Relaxed structures: MgGeN2

In MgGeN2, one Mg atom in 8 was replaced by Zn or W. All runs used one cell of 32 atoms, in which the atoms and the lattice relaxed.

MgGeN2 (Pna21), relaxed in PBEsol0:
{"group": "Pna2_1", "cell": {"a": 5.459, "b": 6.57, "c": 5.13}, "sites": [["Ge", "4a", 0.0736, 0.8741, 0.0077], ["Mg", "4a", 0.0843, 0.3767, 0.9998], ["N", "4a", 0.0595, 0.894, 0.367], ["N", "4a", 0.1008, 0.3553, 0.4069]]}

Zn substituting for Mg in MgGeN2 (Pna21), 1 in 8, relaxed in HSE06:
32
Lattice="-5.487 0.0005 -5.1663 5.4883 0.0001 -5.1678 0.0009 -6.576 -5.1667" pbc="T T T"
N 0.556 -5.624 -13.396
Ge -0.408 -4.108 -12.879
N -3.094 -5.881 -11.019
N 2.41 -5.876 -11.028
N -0.339 -3.979 -11.025
Mg 0.461 -5.765 -10.347
Mg -2.291 -4.101 -10.33
Mg 3.223 -4.114 -10.329
Ge 0.409 -2.458 -10.289
N 0.331 -2.589 -8.436
N -2.416 -0.697 -8.437
N 0.558 -5.626 -8.264
N -2.185 -4.236 -8.234
N 3.296 -4.237 -8.231
Mg -0.466 -0.81 -7.762
Ge -3.142 -5.749 -7.713
Ge 2.329 -5.748 -7.712
Ge -0.396 -4.126 -7.714
Mg -3.206 -2.478 -7.746
Mg 2.281 -2.474 -7.748
N -0.312 -4.009 -5.853
N 2.195 -2.334 -5.651
N -0.562 -0.957 -5.663
N -3.295 -2.35 -5.648
N 4.946 -0.929 -5.642
Zn 0.472 -5.759 -5.129
Ge 0.409 -2.462 -5.128
Ge -2.346 -0.833 -5.125
Ge 3.151 -0.817 -5.124
N 0.33 -2.584 -3.273
N -2.407 -0.699 -3.272
Mg -0.455 -0.798 -2.572

Zn substituting for Mg in MgGeN2 (Pna21), 1 in 8, relaxed in PBEsol:
32
Lattice="-5.4935 0.0006 -5.179 5.4955 0 -5.1811 0.0014 -6.594 -5.1797" pbc="T T T"
N 0.555 -5.642 -13.444
Ge -0.408 -4.118 -12.913
N 2.41 -5.887 -11.055
N -0.342 -3.992 -11.051
N -3.11 -5.894 -11.039
Mg 0.458 -5.782 -10.375
Mg -2.298 -4.113 -10.355
Mg 3.231 -4.129 -10.353
Ge 0.411 -2.464 -10.314
N 0.333 -2.593 -8.452
N -2.42 -0.703 -8.454
N 0.555 -5.646 -8.293
N -2.189 -4.243 -8.258
N 3.295 -4.245 -8.255
Mg -3.208 -2.486 -7.764
Mg 2.286 -2.482 -7.766
Mg -0.465 -0.81 -7.786
Ge -3.145 -5.764 -7.734
Ge 2.33 -5.765 -7.73
Ge -0.394 -4.14 -7.732
N -0.304 -4.034 -5.861
N -3.294 -2.364 -5.665
N 2.204 -2.343 -5.669
N -0.561 -0.957 -5.687
N 4.963 -0.916 -5.654
Zn 0.474 -5.775 -5.136
Ge 0.411 -2.47 -5.141
Ge -2.351 -0.836 -5.138
Ge 3.157 -0.816 -5.137
N 0.33 -2.585 -3.278
N -2.407 -0.706 -3.276
Mg -0.453 -0.796 -2.573

Zn substituting for Mg in MgGeN2 (Pna21), 1 in 8, relaxed in r2SCAN:
32
Lattice="-5.4898 0.0005 -5.1734 5.4914 0.0001 -5.1751 0.001 -6.5812 -5.1739" pbc="T T T"
N 0.555 -5.631 -13.42
Ge -0.408 -4.11 -12.896
N -3.101 -5.884 -11.031
N 2.41 -5.878 -11.042
N -0.341 -3.983 -11.039
Mg 0.461 -5.77 -10.362
Mg -2.294 -4.105 -10.344
Mg 3.228 -4.119 -10.343
Ge 0.411 -2.46 -10.302
N 0.333 -2.59 -8.445
N -2.417 -0.7 -8.447
N 0.557 -5.633 -8.28
N -2.187 -4.236 -8.248
N 3.295 -4.238 -8.245
Mg -3.208 -2.48 -7.756
Mg 2.282 -2.476 -7.758
Mg -0.467 -0.81 -7.775
Ge -3.143 -5.753 -7.724
Ge 2.329 -5.753 -7.722
Ge -0.396 -4.13 -7.724
N -0.31 -4.018 -5.859
N -3.295 -2.356 -5.658
N 2.199 -2.338 -5.661
N -0.561 -0.956 -5.676
N 4.953 -0.924 -5.651
Zn 0.472 -5.764 -5.133
Ge 0.41 -2.464 -5.134
Ge -2.348 -0.834 -5.132
Ge 3.154 -0.816 -5.131
N 0.33 -2.583 -3.276
N -2.407 -0.702 -3.274
Mg -0.455 -0.797 -2.573

Zn substituting for Mg in MgGeN2 (Pna21), 1 in 8, relaxed in r2SCAN+D3(BJ):
32
Lattice="-5.4703 0.0005 -5.1535 5.4718 0.0001 -5.1551 0.001 -6.5598 -5.1539" pbc="T T T"
N 0.55 -5.614 -13.369
Ge -0.408 -4.097 -12.847
N -3.091 -5.863 -10.987
N 2.4 -5.857 -10.997
N -0.342 -3.972 -10.994
Mg 0.457 -5.751 -10.324
Mg -2.288 -4.091 -10.305
Mg 3.215 -4.105 -10.303
Ge 0.41 -2.452 -10.263
N 0.333 -2.579 -8.41
N -2.407 -0.699 -8.412
N 0.552 -5.616 -8.25
N -2.182 -4.221 -8.218
N 3.281 -4.222 -8.215
Ge -3.133 -5.734 -7.694
Ge 2.32 -5.734 -7.693
Ge -0.396 -4.117 -7.694
Mg -3.196 -2.472 -7.727
Mg 2.275 -2.468 -7.729
Mg -0.464 -0.807 -7.745
N -0.31 -4.006 -5.834
N -0.556 -0.951 -5.656
N -3.28 -2.35 -5.638
N 2.194 -2.332 -5.641
N 4.938 -0.919 -5.631
Zn 0.468 -5.746 -5.113
Ge 0.41 -2.456 -5.115
Ge -2.338 -0.831 -5.112
Ge 3.144 -0.814 -5.111
N 0.33 -2.573 -3.261
N -2.397 -0.702 -3.259
Mg -0.452 -0.794 -2.564

Zn substituting for Mg in MgGeN2 (Pna21), 1 in 8, relaxed in PBEsol0:
32
Lattice="-5.4516 0.0006 -5.1325 5.4532 0.0001 -5.1342 0.0011 -6.5431 -5.1329" pbc="T T T"
N 0.553 -5.593 -13.313
Ge -0.405 -4.087 -12.796
N 2.394 -5.847 -10.957
N -0.336 -3.956 -10.954
N -3.079 -5.854 -10.945
Mg 0.455 -5.737 -10.281
Mg -2.28 -4.081 -10.264
Mg 3.202 -4.094 -10.263
Ge 0.407 -2.444 -10.222
N 0.328 -2.578 -8.38
N -2.402 -0.692 -8.382
N 0.554 -5.596 -8.21
N -2.17 -4.216 -8.178
N 3.274 -4.218 -8.176
Ge -3.122 -5.719 -7.664
Ge 2.313 -5.72 -7.661
Ge -0.393 -4.107 -7.663
Mg -3.183 -2.466 -7.697
Mg 2.269 -2.462 -7.698
Mg -0.46 -0.805 -7.715
N -0.304 -3.993 -5.813
N -3.273 -2.337 -5.61
N 2.183 -2.32 -5.612
N -0.559 -0.955 -5.628
N 4.918 -0.92 -5.6
Zn 0.468 -5.731 -5.094
Ge 0.408 -2.45 -5.095
Ge -2.331 -0.829 -5.092
Ge 3.132 -0.812 -5.091
N 0.326 -2.571 -3.252
N -2.392 -0.694 -3.25
Mg -0.45 -0.792 -2.554

W substituting for Mg in MgGeN2 (Pna21), 1 in 8, spin-polarized, relaxed in HSE06:
32
Lattice="-5.4734 0.0233 -5.1128 5.5063 -0.0229 -5.1483 0.0441 -6.6922 -5.1302" pbc="T T T"
N 0.596 -5.711 -13.399
Ge -0.333 -4.199 -12.797
N -2.965 -6.049 -10.95
N 2.448 -6.012 -10.945
N -0.273 -4.098 -10.927
Mg -2.283 -4.19 -10.266
Mg 3.226 -4.202 -10.263
Mg 0.509 -5.867 -10.196
Ge 0.463 -2.55 -10.22
N 0.37 -2.654 -8.371
N -2.373 -0.712 -8.383
N -2.174 -4.31 -8.178
N 3.338 -4.321 -8.168
N 0.606 -5.725 -8.004
Ge 2.455 -5.881 -7.676
Ge -3.12 -5.845 -7.673
Ge -0.405 -4.165 -7.658
Mg -3.162 -2.509 -7.687
Mg 2.318 -2.542 -7.694
Mg -0.401 -0.816 -7.731
N -0.337 -3.906 -5.81
N -3.252 -2.397 -5.589
N 2.241 -2.379 -5.607
N 5 -1.052 -5.613
N -0.501 -0.932 -5.583
W 0.427 -5.735 -5.398
Ge -2.304 -0.873 -5.067
Ge 3.194 -0.852 -5.117
Ge 0.465 -2.432 -5.048
N 0.344 -2.621 -3.206
N -2.417 -0.705 -3.22
Mg -0.471 -0.83 -2.53

W substituting for Mg in MgGeN2 (Pna21), 1 in 8, spin-polarized, relaxed in PBEsol:
32
Lattice="-5.5028 0.0136 -5.1243 5.538 -0.0244 -5.1622 0.0403 -6.7047 -5.1503" pbc="T T T"
N 0.6 -5.728 -13.522
Ge -0.335 -4.221 -12.841
N -3.046 -6.049 -10.96
N 2.442 -6.019 -10.975
N -0.277 -4.128 -10.958
Mg -2.276 -4.192 -10.294
Mg 3.252 -4.22 -10.295
Mg 0.51 -5.886 -10.204
Ge 0.471 -2.564 -10.248
N 0.373 -2.662 -8.386
N -2.376 -0.731 -8.395
N -2.191 -4.317 -8.203
N 3.354 -4.315 -8.197
N 0.6 -5.756 -8.007
Mg -0.395 -0.82 -7.757
Ge -3.144 -5.861 -7.701
Ge 2.468 -5.887 -7.705
Ge -0.412 -4.186 -7.672
Mg -3.18 -2.521 -7.706
Mg 2.326 -2.55 -7.715
N -0.315 -3.957 -5.806
N -3.266 -2.409 -5.609
N 2.262 -2.393 -5.625
N 5.036 -1.018 -5.636
N -0.503 -0.928 -5.612
W 0.426 -5.787 -5.423
Ge 0.471 -2.437 -5.062
Ge -2.318 -0.877 -5.08
Ge 3.208 -0.85 -5.127
N 0.349 -2.621 -3.209
N -2.431 -0.716 -3.223
Mg -0.481 -0.84 -2.546

W substituting for Mg in MgGeN2 (Pna21), 1 in 8, spin-polarized, relaxed in r2SCAN:
32
Lattice="-5.479 0.0255 -5.1233 5.5137 -0.0251 -5.1607 0.0476 -6.7046 -5.1417" pbc="T T T"
N 0.596 -5.726 -13.436
Ge -0.331 -4.203 -12.822
N -2.972 -6.065 -10.977
N 2.45 -6.023 -10.969
N -0.279 -4.11 -10.949
Mg -2.295 -4.2 -10.289
Mg 3.231 -4.212 -10.29
Mg 0.512 -5.877 -10.217
Ge 0.464 -2.559 -10.239
N 0.372 -2.66 -8.385
N -2.37 -0.718 -8.402
N -2.179 -4.315 -8.199
N 3.345 -4.328 -8.194
N 0.611 -5.737 -8.034
Ge -3.12 -5.856 -7.687
Ge 2.464 -5.895 -7.701
Ge -0.406 -4.177 -7.675
Mg -3.164 -2.512 -7.702
Mg 2.324 -2.548 -7.714
Mg -0.4 -0.823 -7.745
N -0.339 -3.91 -5.82
N -3.254 -2.407 -5.602
N 2.253 -2.384 -5.626
N 5.021 -1.044 -5.621
N -0.497 -0.93 -5.6
W 0.439 -5.729 -5.397
Ge 0.473 -2.433 -5.058
Ge -2.303 -0.88 -5.08
Ge 3.204 -0.854 -5.129
N 0.346 -2.62 -3.209
N -2.419 -0.707 -3.227
Mg -0.469 -0.827 -2.531

W substituting for Mg in MgGeN2 (Pna21), 1 in 8, spin-polarized, relaxed in r2SCAN+D3(BJ):
32
Lattice="-5.4581 0.0262 -5.1013 5.4923 -0.0251 -5.1383 0.0478 -6.6851 -5.119" pbc="T T T"
N 0.591 -5.71 -13.378
Ge -0.33 -4.19 -12.767
N -2.957 -6.046 -10.926
N 2.44 -6.004 -10.918
N -0.278 -4.1 -10.898
Mg 0.509 -5.859 -10.169
Mg -2.288 -4.187 -10.247
Mg 3.215 -4.199 -10.245
Ge 0.464 -2.551 -10.195
N -2.36 -0.717 -8.363
N 0.372 -2.649 -8.345
N -2.174 -4.301 -8.166
N 3.33 -4.313 -8.158
N 0.607 -5.721 -8
Ge 2.454 -5.878 -7.667
Ge -3.109 -5.839 -7.654
Mg -3.149 -2.505 -7.67
Mg 2.317 -2.541 -7.682
Mg -0.396 -0.82 -7.71
Ge -0.407 -4.163 -7.642
N -0.343 -3.896 -5.793
N -3.239 -2.401 -5.579
N 2.248 -2.38 -5.603
N 5.004 -1.041 -5.599
N -0.492 -0.924 -5.576
W 0.435 -5.712 -5.377
Ge -2.292 -0.878 -5.058
Ge 3.193 -0.852 -5.108
Ge 0.473 -2.426 -5.036
N 0.346 -2.611 -3.192
N -2.409 -0.706 -3.21
Mg -0.465 -0.824 -2.523

W substituting for Mg in MgGeN2 (Pna21), 1 in 8, spin-polarized, relaxed in PBEsol0:
32
Lattice="-5.435 0.0232 -5.074 5.4672 -0.0232 -5.1088 0.0438 -6.6646 -5.0914" pbc="T T T"
N 0.592 -5.684 -13.305
Ge -0.33 -4.184 -12.701
N -2.941 -6.026 -10.861
N 2.433 -5.987 -10.861
N -0.266 -4.08 -10.844
Mg -2.269 -4.172 -10.194
Mg 3.201 -4.184 -10.184
Mg 0.502 -5.843 -10.114
Ge 0.461 -2.539 -10.144
N 0.365 -2.644 -8.307
N -2.36 -0.707 -8.318
N -2.16 -4.295 -8.117
N 3.312 -4.305 -8.1
N 0.6 -5.699 -7.934
Mg -0.394 -0.81 -7.677
Ge 2.437 -5.857 -7.612
Ge -3.1 -5.82 -7.617
Ge -0.404 -4.148 -7.598
Mg -3.136 -2.499 -7.632
Mg 2.304 -2.532 -7.636
N -0.334 -3.89 -5.764
N 2.227 -2.366 -5.561
N 4.964 -1.051 -5.571
N -3.226 -2.384 -5.544
N -0.496 -0.929 -5.538
W 0.416 -5.719 -5.372
Ge 3.172 -0.848 -5.078
Ge 0.461 -2.422 -5.011
Ge -2.287 -0.869 -5.028
N 0.339 -2.613 -3.181
N -2.404 -0.701 -3.193
Mg -0.465 -0.828 -2.515
